Relaxed structures: ScInN2

In ScInN2, every Sc atom was replaced by Ga or Y. Each began in the structure of ScInN2, and the atoms and the lattice relaxed within its symmetry.

ScInN2 (Pmn21), relaxed in r2SCAN (VASP):
{"group": "Pmn2_1", "cell": {"a": 3.509, "b": 6.953, "c": 4.942}, "sites": [["In", "2a", 0, 0.8705, 0.999], ["N", "2a", 0, 0.1306, 0.7574], ["N", "2a", 0, 0.6161, 0.7413], ["Sc", "2a", 0, 0.3773, 0.0024]]}

YInN2 (Pmn21), relaxed in PBEsol (Quantum ESPRESSO):
{"group": "Pmn2_1", "cell": {"a": 3.626, "b": 7.227, "c": 5.059}, "sites": [["In", "2a", 0, 0.8772, 0.9957], ["N", "2a", 0, 0.1163, 0.7364], ["N", "2a", 0, 0.6253, 0.7625], ["Y", "2a", 0, 0.3664, 0.0054]]}

GaInN2 (Pmn21), held on the lattice of ScInN2, relaxed in r2SCAN (VASP):
{"group": "Pmn2_1", "cell": {"a": 3.509, "b": 6.953, "c": 4.942}, "sites": [["Ga", "2a", 0, 0.3839, 0.9934], ["In", "2a", 0, 0.8645, 0.0037], ["N", "2a", 0, 0.1412, 0.7759], ["N", "2a", 0, 0.607, 0.727]]}

GaInN2 (Pmn21), held on the lattice of ScInN2, relaxed in PBEsol (Quantum ESPRESSO):
{"group": "Pmn2_1", "cell": {"a": 3.486, "b": 6.897, "c": 4.906}, "sites": [["Ga", "2a", 0, 0.3836, 0.9946], ["In", "2a", 0, 0.8647, 0.0032], ["N", "2a", 0, 0.1406, 0.775], ["N", "2a", 0, 0.6075, 0.7272]]}
